Crystal record: NiCuP2 (P-3m1)

NiCuP2 was derived from NiCuSb2 (P-3m1) by replacing Sb by P.

The geometry is from r2SCAN (our DFT code, 500 eV cutoff) under symmetry constraints. Values from the hybrid HSE06 (our DFT code) and PBEsol (our DFT code) follow a separate relaxation.

Computing times, on virtual CPUs of a shared AMD EPYC server
Method | k-points | One run
r2SCAN (our DFT code) | 11×11×8 | 26 s on 1 CPU
PBEsol (our DFT code) | 11×11×8 | 22 s on 1 CPU
MS2 (VASP) | 11×11×8 | not given
HSE06 (our DFT code) | 9×9×7 | 38 s on 2 CPUs
RPA@r2SCAN (VASP) | n/a | not given
PBEsol+DMFT (w2dynamics) | 16×16×10 | not given
One run is the wall time to compute the 4-atom cell from scratch, at fixed geometry with those k-points, plus any analysis of its bands, orbitals and charges, which differs between methods. The RPA's time for a cell covers about twenty starts of its program, on the primitive cell and several k-meshes, which count as one run. DMFT's k-points and times are for primitive cells, which can have fewer atoms, and one run covers its bands and all the iterations of its loop.

The properties listed below are for a state with no moment on Ni. The formation energy's elemental references include orthorhombic P. HSE06 tends to make a metal's bands too wide and its moments too large, so a GGA is often nearer to measurement. The density of states is a broadened average over interpolated bands, and can be 20% or more from the value at the Fermi level itself.

data_NiCuP2
_symmetry_space_group_name_H-M 'P-3m1'
_symmetry_Int_Tables_number 164
_cell_length_a 3.544
_cell_length_b 3.544
_cell_length_c 4.877
_cell_angle_alpha 90
_cell_angle_beta 90
_cell_angle_gamma 120
loop_
_atom_site_label
_atom_site_fract_x
_atom_site_fract_y
_atom_site_fract_z
Ni1 0 0 0
Cu1 0 0 0.5
P1 0.3333 0.6667 0.2103

Formation energy (eV/atom): r2SCAN gives −0.205, HSE06 gives −0.193, PBEsol gives −0.256
Volume per atom (Å³): r2SCAN gives 13.26, HSE06 gives 13.34, PBEsol gives 12.99
Bulk modulus (GPa): HSE06 gives 133, PBEsol gives 151
Density of states at E_F (states/eV per atom): r2SCAN gives 0.31, HSE06 gives 0.22, PBEsol gives 0.34
Shear modulus (GPa): PBEsol gives 44
Debye temperature from elasticity (K): PBEsol gives 389

It has no band gap in r2SCAN, and the states at the Fermi level are mainly P p and Ni d. It has none in HSE06 either. GAM in the program VASP disagrees on the formation energy, giving 0.086 eV/atom. Dynamical mean-field theory (PBEsol+DMFT in w2dynamics; U = 8.5 eV and J = 0.93 eV on Ni d; a static U of 2 eV on P p) describes the paramagnet at 600 K. Such results depend on U and J, and some true Mott insulators stay metals. The paramagnet is a Fermi liquid. It has a mass enhancement of 1.1 and no large unscreened d moment.

At 0 K, r2SCAN finds no imaginary vibration at the zone centre. The RPA's numerical error is about 5 meV per atom in a crystal with a clear gap and 15 in one without, or at times three times that, so it doesn't resolve smaller differences. Its formation energies count from magnetic elements whose own energies can be 0.1 to 0.2 eV per atom off. In RPA@r2SCAN (VASP), at the r2SCAN geometry, this crystal's formation energy from the elements is −0.137 eV/atom.